Hexagonal ZrRuZn from first principles

This crystal was modelled from ZrRuAl (P-62m) by replacing Al by Zn.

We optimised the atoms and lattice with plane-wave PBEsol in our DFT code, keeping the symmetry. For comparison we relaxed it with the machine-learned potential PET-OMat-S.

Computing times, on virtual CPUs of a shared AMD EPYC server
Method | k-points | One run
PBEsol (our DFT code) | 5×5×9 | 25 s on 1 CPU
SCAN+rVV10 (VASP) | 5×5×9 | not given
revTPSS (VASP) | 5×5×9 | not given
HSE06 (our DFT code) | 5×5×9 | 65 s on 6 CPUs
HSE12 (our DFT code) | 5×5×9 | 81 s on 6 CPUs
PET-OMat-S | n/a | under 1 s on 1 CPU
One run is the wall time to compute the 9-atom cell from scratch, at fixed geometry with those k-points, plus any analysis of its bands, orbitals and charges, which differs between methods.

The resistivity is only the part that phonons cause in a perfect, ordered crystal, by the Boltzmann equation with harmonic phonons and no thermal expansion. In tests, half of 74 compounds measured 1.1 to 2 times r2SCAN's value, or 1.2 to 2.1 times PBEsol's, in part from their defects. A quarter measured more, carbides often several times as much, and a few about a third less than was computed. With a mean free path under about 3 nm a real metal's resistivity begins to saturate. That is left out, and may be why PBEsol puts titanium's and vanadium's about 25% high. The mean over directions is the inverse of the mean conductivity, and is near a polycrystal's value.

data_ZrRuZn
_symmetry_space_group_name_H-M 'P-62m'
_symmetry_Int_Tables_number 189
_cell_length_a 7.216
_cell_length_b 7.216
_cell_length_c 3.237
_cell_angle_alpha 90
_cell_angle_beta 90
_cell_angle_gamma 120
loop_
_atom_site_label
_atom_site_fract_x
_atom_site_fract_y
_atom_site_fract_z
Zn1 0 0.2791 0.5
Zr1 0 0.6168 0
Ru1 0 0 0
Ru2 0.3333 0.6667 0.5

At 0 K, PBEsol finds no imaginary vibration in a supercell of 144 atoms.

Method | Formation energy (eV/atom) | Volume per atom (Å³) | Resistivity from phonons at 300 K (mean over directions), in μΩ cm | Bulk modulus (GPa)
PBEsol | −0.357 | 16.22 | 91.8 | 162
PET-OMat-S | −0.377 | 16.92 | n/a | 146

It has no band gap in PBEsol, and the states at the Fermi level are mainly Zr d and Ru d. It has none in HSE06 or HSE12 either.